Sc5B2N7 (R3m)

This crystal was built from Ga5B2N7 (R3m; itself made from GaN by substitution) by replacing Ga by Sc.

Method
r2SCAN: meta-GGA DFT (VASP), gave the structure
PBEsol: plane-wave DFT (Quantum ESPRESSO), relaxed for itself
PET-OMat-S: machine-learned potential, relaxed for itself

Computing times, on virtual CPUs of a shared AMD EPYC server
Method | k-points | One run
r2SCAN (VASP) | 9×9×9 | not given
PBEsol (Quantum ESPRESSO) | 9×9×9 | 6.7 min on 8 CPUs
PET-OMat-S | n/a | under 1 s on 1 CPU
One run is the wall time to compute the 14-atom cell from scratch, at fixed geometry with those k-points, plus any analysis of its bands, orbitals and charges, which differs between methods.

A machine-learned potential finds that this structure, once disturbed, distorts and gains at least 352 meV per atom.

Properties
Band gap (eV): r2SCAN gives 2.15, PBEsol gives 1.84
Formation energy (eV/atom): r2SCAN gives −1.171, PBEsol gives −1.107, PET-OMat-S gives −1.020
Volume per atom (Å³): r2SCAN gives 12.25, PBEsol gives 11.90, PET-OMat-S gives 12.36
Harmonic-mean electron mass (m_e): r2SCAN gives 0.304

In r2SCAN the gap is indirect; the valence edge is mainly N p. Local-orbital LDA in the program CP2K disagrees on the harmonic-mean electron mass, giving 2.146 m_e. mBJ in the program VASP has no result, as it failed a test of convergence.

Stability
At 0 K, PET-OMat-S finds it unstable, with imaginary vibration at the zone centre (down to 307i cm⁻¹).

Structure
The crystal is trigonal (R3m). Its primitive cell in POSCAR format:
Sc5B2N7
1.0
-3.2677 0 0
1.6338 -2.8299 0
1.6338 0.9433 18.5454
B N Sc
2 7 5
Direct
0.1518 0.5759 0.7276
0.4325 0.7163 0.1488
0.6409 0.3204 0.9613
0.2045 0.6022 0.8067
0.7986 0.8993 0.6979
0.3601 0.1801 0.5402
0.9216 0.4608 0.3824
0.4852 0.7426 0.2278
0.0793 0.0397 0.119
0.0041 0.002 0.0061
0.5661 0.283 0.8491
0.7233 0.8617 0.585
0.2852 0.1426 0.4278
0.8468 0.4234 0.2702